Relaxed structures: C2H4S2

Shear strain was applied to C2H4S2 between [010] and [100]. The strain is the decrease of the right angle between them, in hundredths of a radian. Indices refer to the conventional cell of the ordered crystal (Pna21). Only the atoms relaxed in the strained cells.

C2H4S2 (Pna21), relaxed in HSE06+D3 (VASP):
{"group": "Pna2_1", "cell": {"a": 12.641, "b": 4.151, "c": 8.875}, "sites": [["C", "4a", 0.1044, 0.1322, 0.8325], ["C", "4a", 0.1665, 0.1965, 0.6922], ["H", "4a", 0.0199, 0.1073, 0.8103], ["H", "4a", 0.1158, 0.3342, 0.9101], ["H", "4a", 0.1337, 0.9184, 0.89], ["H", "4a", 0.1636, 0.422, 0.4478], ["S", "4a", 0.09, 0.3731, 0.5558], ["S", "4a", 0.2079, 0.6142, 0.1769]]}
